TbFe6Ge4 (P-6m2)

The starting structure is that of SmRh6Ge4 (P-6m2), with Sm replaced by Tb, and Rh replaced by Fe.

Method
VASP relaxed the atoms and the lattice in PBE, with PBE PAW potentials (Fe_pv, Ge_d, Tb_3), a 520 eV cutoff, Gaussian smearing of 0.1 eV and 5×5×7 k-points along the computed cell's own vectors. The spins are collinear and spin–orbit coupling is left out, so no moment has an orbital part. An atom's moment is the part within a sphere round it, so the atoms' moments needn't add up to the cell's. In a test, such moments on V to Ni lay typically 0.2 to 0.4 μB from measured ordered moments. In a test, a search of spin orders like the one below ended with antiparallel spins for three in four known antiferromagnets, and with parallel ones for seven in eight ferromagnets.

Computing times, on virtual CPUs of a shared Intel Xeon server
Method | k-points | Work | Runs | Total CPU time
PBE (VASP) | 5×5×7 | 1 cell of 11 atoms, relaxed | 8 | 9.1 h
A total includes any relaxation, mostly from another method's geometry, and further runs for band edges, spin states, other properties or references, whose cells and meshes can differ.

The 4f electrons of Tb are frozen in the core, as in Tb³⁺, so no computed moment includes theirs. By Hund's rules the free ion has 9 μB, from spin and orbit together, and a crystal's field can lower that. The PBE formation energy is against the pure elements, each relaxed by the same method, and has no fitted corrections. In a test on known compounds, such values lay typically 0.05 eV per atom from measured enthalpies, and over 0.18 in one case of ten. It doesn't show whether the crystal is stable against other compounds.

Results
Property | Method and value
Net spin moment of the 11-atom cell, without the 4f electrons of Tb | PBE gives 10.95 μB
Formation energy | PBE gives −0.204 eV/atom
Volume | PBE gives 14.32 Å³ per atom

In PBE the state given has parallel spins, and no gap or one of under 0.1 eV. Its spins started with sizes of 3 μB on Fe. The crystal was first relaxed from a start with parallel spins, and two other patterns of signs were then tried at that geometry. The first state is the one given. The nearest other had antiparallel spins that cancel, and lay 11 meV per atom of Fe above it. An order that wasn't tried may lie lower. The relaxation kept the symmetry of the atoms and their starting spins. Any distortions of under 0.02 Å were then averaged out.

Structure
The crystal is hexagonal (P-6m2). Its 11-atom cell in extended XYZ format, in Å:
11
Lattice="6.8829 0 0 -3.4414 5.9607 0 0 0 3.8405" pbc="T T T"
Fe 3.441 0.472 0
Fe 4.753 2.744 0
Fe 2.13 2.744 0
Fe 0 2.529 1.92
Fe 1.251 4.696 1.92
Fe -1.251 4.696 1.92
Ge 0 3.974 0
Ge 3.441 3.716 1.92
Ge 1.944 1.122 1.92
Ge 4.939 1.122 1.92
Tb 0 0 0

Spin moments in μB, without the 4f electrons of Tb, in the same order of atoms:
PBE: 1.99 1.99 1.99 1.96 1.96 1.96 −0.12 −0.10 −0.10 −0.10 −0.23